Sn3C3Pb2 (R3m)

This crystal was modelled from Sn3Ge3Si2 (R3m; itself made from Ge by substitution) by replacing Si by Pb, then replacing Ge by C.

Structure relaxed by PBEsol in our DFT code. Relaxed separately: the hybrid HSE06 (our DFT code), the machine-learned potential PET-MAD-S 1.6 and r2SCAN (our DFT code).

Computing times, on virtual CPUs of a shared AMD EPYC server
Method | k-points | One run
PBEsol (our DFT code) | 9×9×9 | 85 s on 1 CPU
SCAN+rVV10 (VASP) | 9×9×9 | not given
r2SCAN (our DFT code) | 9×9×9 | 82 s on 1 CPU
HSE06 (our DFT code) | 7×7×7 | 76 s on 8 CPUs
PET-MAD-S 1.6 | n/a | under 1 s on 1 CPU
One run is the wall time to compute the 8-atom cell from scratch, at fixed geometry with those k-points, plus any analysis of its bands, orbitals and charges, which differs between methods.

An atom moved by 1.0 Å as the cell relaxed, so its bonds may not be those that it was built with. The cell's proportions changed by 37% as it relaxed. A machine-learned potential finds that this structure, once disturbed, distorts and gains at least 35 meV per atom. The formation energy's elemental references include diamond-cubic C. HSE06 tends to make a metal's bands too wide and its moments too large, so a GGA is often nearer to measurement. The density of states is a broadened average over interpolated bands, and can be 20% or more from the value at the Fermi level itself.

The crystal is trigonal, R3m (No. 160, hexagonal axes), with a = 3.526 Å, c = 47.694 Å. Its sites are Pb 3a (0, 0, 0.0163), 3a (0, 0, 0.4322); C 3a (0, 0, 0.7108), 3a (0, 0, 0.7387), 3a (0, 0, 0.1792); Sn 3a (0, 0, 0.4975), 3a (0, 0, 0.2265), 3a (0, 0, 0.9490).

At 0 K, PBEsol finds a vibration that is very soft or unstable. In PBEsol it is unstable against its elements.

Property | PBEsol | HSE06 | PET-MAD-S 1.6 | r2SCAN
Formation energy (eV/atom) | 0.773 | 0.861 | 0.789 | 0.764
Volume per atom (Å³) | 21.39 | 21.88 | 22.29 | 21.98
Density of states within 0.4 eV of E_F (states/eV per atom) | 0.28 | 0.25 | n/a | 0.27

It has no band gap in PBEsol, and the states at the Fermi level are mainly Sn p, Pb p and C p. It has none in HSE06 either.